Crystal record: CaLaGaSi (Amm2)

The starting structure is a calculated one from the Alexandria database (agm005206124).

We optimised the atoms and lattice with plane-wave r2SCAN in our DFT code, keeping the symmetry. For comparison we relaxed it with PBEsol (our DFT code).

Computing times, on virtual CPUs of a shared AMD EPYC server
Method | k-points | One run
r2SCAN (our DFT code) | 9×9×9 | 53 s on 1 CPU
PBEsol (our DFT code) | 9×9×9 | 46 s on 1 CPU
SCAN (GPAW) | 9×9×9 | not given
mBEEF (VASP) | 9×9×9 | not given
HSE06 (our DFT code) | 7×7×7 | 87 s on 2 CPUs
HSE03 (our DFT code) | 7×7×7 | 85 s on 2 CPUs
One run is the wall time to compute the 4-atom cell from scratch, at fixed geometry with those k-points, plus any analysis of its bands, orbitals and charges, which differs between methods.

The plasma energy is the unscreened one, from the bands' slopes on the Fermi surface, which was sampled on a fine grid of its own, and not on the k-mesh. It is not the plasmon's energy, which is shifted by transitions between bands. Among metals that have been measured, Drude fits to optical data mostly come within 10% of such values for simple and noble metals. They are up to about 40% lower for transition metals and their compounds, and lower still for strongly correlated ones. The mean over directions is a root mean square. The resistivity is only the part that phonons cause in a perfect, ordered crystal, by the Boltzmann equation with harmonic phonons and no thermal expansion. In tests, half of 74 compounds measured 1.1 to 2 times r2SCAN's value, or 1.2 to 2.1 times PBEsol's, in part from their defects. A quarter measured more, carbides often several times as much, and a few about a third less than was computed. The mean over directions is the inverse of the mean conductivity, and is near a polycrystal's value.

The crystal is orthorhombic (Amm2). Its primitive cell in extended XYZ format, in Å:
4
Lattice="4.0941 0 0 0 2.2785 5.5763 0 -2.2785 5.5763" pbc="T T T"
Si 0 0 3.274
Ca 0 0 11.136
Ga 2.047 0 4.814
La 2.047 0 8.056

Property | r2SCAN | PBEsol
Formation energy (eV/atom) | −0.702 | −0.638
Volume per atom (Å³) | 26.01 | 25.05
Resistivity from phonons at 300 K (mean over directions), in μΩ cm | 50.1 | 56.7
Drude plasma energy (mean over directions), in eV | 2.21 | 2.22

It has no band gap in r2SCAN. It has none in HSE06 or HSE03 either.

At 0 K, r2SCAN finds no imaginary vibration in a supercell of 108 atoms.